Relaxed structures: Sc6PtCu5

One point defect at a time was put into Sc6PtCu5: Pt-on-Cu antisite (site 1 of 3); H interstitial. The perfect cell has 36 atoms. Its lattice was held, and the atoms relaxed.

Sc6PtCu5 (Cmmm), relaxed in PBEsol:
{"group": "Cmmm", "cell": {"a": 4.538, "b": 13.65, "c": 6.454}, "sites": [["Cu", "2c", 0, 0.5, 0.5], ["Cu", "4i", 0, 0.1674, 0], ["Cu", "4j", 0, 0.1636, 0.5], ["Pt", "2b", 0, 0.5, 0], ["Sc", "4k", 0, 0, 0.2512], ["Sc", "8n", 0, 0.3327, 0.2516]]}

A neutral Pt-on-Cu antisite (site 1 of 3) in Sc6PtCu5 (Cmmm), 36-atom cell, relaxed in r2SCAN:
{"group": "C2/m", "cell": {"a": 13.735, "b": 13.778, "c": 7.946, "beta": 125.18}, "sites": [["Cu", "4g", 0, 0.3334, 0], ["Cu", "4h", 0, 0.1637, 0.5], ["Cu", "4i", 0.1659, 0, 0.4944], ["Cu", "8j", 0.1666, 0.338, 0.5015], ["Cu", "8j", 0.1677, 0.1666, 0.002], ["Pt", "2a", 0, 0, 0], ["Pt", "2d", 0, 0.5, 0.5], ["Pt", "4i", 0.1676, 0.5, 0.0018], ["Sc", "4i", 0.0832, 0, 0.7484], ["Sc", "4i", 0.0842, 0.5, 0.2503], ["Sc", "4i", 0.2494, 0, 0.2496], ["Sc", "8j", 0.0831, 0.3322, 0.7498], ["Sc", "8j", 0.0836, 0.1674, 0.2509], ["Sc", "8j", 0.2495, 0.167, 0.7479]]}

A neutral Pt-on-Cu antisite (site 1 of 3) in Sc6PtCu5 (Cmmm), 36-atom cell, relaxed in PBEsol:
{"group": "C2/m", "cell": {"a": 13.613, "b": 13.65, "c": 7.89, "beta": 125.11}, "sites": [["Cu", "4g", 0, 0.3338, 0], ["Cu", "4h", 0, 0.164, 0.5], ["Cu", "4i", 0.1653, 0, 0.4937], ["Cu", "8j", 0.1667, 0.3374, 0.5015], ["Cu", "8j", 0.1678, 0.1663, 0.0022], ["Pt", "2a", 0, 0, 0], ["Pt", "2d", 0, 0.5, 0.5], ["Pt", "4i", 0.167, 0.5, 0.0002], ["Sc", "4i", 0.0833, 0, 0.7484], ["Sc", "4i", 0.0846, 0.5, 0.2506], ["Sc", "4i", 0.2494, 0, 0.2499], ["Sc", "8j", 0.0831, 0.3319, 0.7499], ["Sc", "8j", 0.0836, 0.1676, 0.2508], ["Sc", "8j", 0.2495, 0.167, 0.748]]}

A neutral H interstitial in Sc6PtCu5 (Cmmm), 36-atom cell, relaxed in r2SCAN:
{"group": "P-1", "cell": {"a": 7.946, "b": 9.727, "c": 9.727, "alpha": 90.18, "beta": 114.0, "gamma": 114.0}, "sites": [["Cu", "1h", 0.5, 0.5, 0.5], ["Cu", "2i", 0.0028, 0.005, 0.6695], ["Cu", "2i", 0.0038, 0.3377, 0.0022], ["Cu", "2i", 0.0064, 0.3315, 0.6687], ["Cu", "2i", 0.497, 0.1652, 0.8366], ["Cu", "2i", 0.4984, 0.5018, 0.8188], ["Cu", "2i", 0.4987, 0.1671, 0.4944], ["Cu", "2i", 0.4992, 0.8308, 0.8317], ["H", "1e", 0.5, 0.5, 0], ["Pt", "1a", 0, 0, 0], ["Pt", "2i", 0.0019, 0.6669, 0.668], ["Sc", "2i", 0.249, 0.2487, 0.2513], ["Sc", "2i", 0.2493, 0.5844, 0.5807], ["Sc", "2i", 0.2498, 0.2476, 0.5814], ["Sc", "2i", 0.2499, 0.5859, 0.2511], ["Sc", "2i", 0.2505, 0.2504, 0.9179], ["Sc", "2i", 0.2506, 0.5836, 0.9171], ["Sc", "2i", 0.2513, 0.918, 0.5836], ["Sc", "2i", 0.2513, 0.9157, 0.2502], ["Sc", "2i", 0.2519, 0.917, 0.9179]]}

A neutral H interstitial in Sc6PtCu5 (Cmmm), 36-atom cell, relaxed in PBEsol:
{"group": "P-1", "cell": {"a": 7.89, "b": 9.639, "c": 9.639, "alpha": 90.15, "beta": 113.96, "gamma": 113.96}, "sites": [["Cu", "1h", 0.5, 0.5, 0.5], ["Cu", "2i", 0.0034, 0.0052, 0.6704], ["Cu", "2i", 0.0038, 0.3373, 0.0031], ["Cu", "2i", 0.0073, 0.3319, 0.6685], ["Cu", "2i", 0.4967, 0.1658, 0.8355], ["Cu", "2i", 0.4979, 0.5008, 0.8168], ["Cu", "2i", 0.4987, 0.1662, 0.4949], ["Cu", "2i", 0.4988, 0.8308, 0.8311], ["H", "1e", 0.5, 0.5, 0], ["Pt", "1a", 0, 0, 0], ["Pt", "2i", 0.0024, 0.6671, 0.6685], ["Sc", "2i", 0.2491, 0.2486, 0.2515], ["Sc", "2i", 0.2492, 0.5845, 0.5804], ["Sc", "2i", 0.2494, 0.2471, 0.5809], ["Sc", "2i", 0.2495, 0.5861, 0.2511], ["Sc", "2i", 0.2509, 0.9154, 0.25], ["Sc", "2i", 0.2511, 0.9181, 0.5835], ["Sc", "2i", 0.2512, 0.2511, 0.9183], ["Sc", "2i", 0.2512, 0.5833, 0.9174], ["Sc", "2i", 0.2524, 0.9172, 0.9182]]}
